Trigonal MgCd2HgTe4 from first principles

The starting structure is that of CdTe (F-43m), with 1/4 of the Cd replaced by Hg and 1/4 of the Cd replaced by Mg in one ordered arrangement.

HSE06: hybrid DFT (our DFT code), gave the structure
r2SCAN: meta-GGA DFT (our DFT code), relaxed for itself
PET-OMat-S: machine-learned potential, relaxed for itself

Computing times, on virtual CPUs of a shared Intel Xeon server
Method | k-points | One run
HSE06 (our DFT code) | 7×7×7 | 3.6 min on 16 CPUs
HSE06 (VASP) | 4×4×4 | not given
r2SCAN (our DFT code) | 7×7×7 | 2.5 min on 4 CPUs
r2SCAN+D3(BJ)-ATM (our DFT code) | 7×7×7 | 4.2 min on 1 CPU
HISS (our DFT code) | 4×4×4 | 2.3 min on 4 CPUs
PET-OMat-S | n/a | under 1 s on 1 CPU
One run is the wall time to compute the 8-atom cell from scratch, at fixed geometry with those k-points, plus any analysis of its bands, orbitals and charges, which differs between methods. Semilocal runs correct the energies, forces and stresses of HSE06 (VASP) and HISS (our DFT code) for a coarse k-mesh, and a single run's time leaves them out.

Spin-orbit coupling is left out of the properties listed below, though the crystal holds Hg and Te.

The crystal is trigonal, R3m (No. 160, hexagonal axes), with a = 4.628 Å, c = 45.219 Å. Its sites are Mg 3a (0, 0, 0.4996); Cd 3a (0, 0, 0.7506), 3a (0, 0, 0.2495); Te 3a (0, 0, 0.0629), 3a (0, 0, 0.8136), 3a (0, 0, 0.5616), 3a (0, 0, 0.3123); Hg 3a (0, 0, 0.0000). Mg has 4 Te at 2.80 to 2.81 Å; Cd has 4 Te at 2.84 to 2.85 Å; Hg has 4 Te at 2.84 Å.

Property | HSE06 | r2SCAN | PET-OMat-S
Band gap (eV) | 1.08 | 0.71 | n/a
Formation energy (eV/atom) | −0.629 | −0.595 | −0.489
Volume per atom (Å³) | 34.95 | 34.94 | 36.03
Bulk modulus (GPa) | n/a | n/a | 34
Harmonic-mean electron mass (m_e) | n/a | 0.074 | n/a
Harmonic-mean hole mass (m_e) | n/a | 0.17 | n/a

In HSE06 the gap is direct; the valence edge is mainly Te p; the conduction edge is mainly Te s and Hg s. PBEsol in our DFT code disagrees on the band gap, giving 0.33 eV. The hybrid HISS in our DFT code disagrees on the band gap, giving 1.38 eV.

At 0 K, PBEsol in our DFT code finds no imaginary vibration at the zone centre.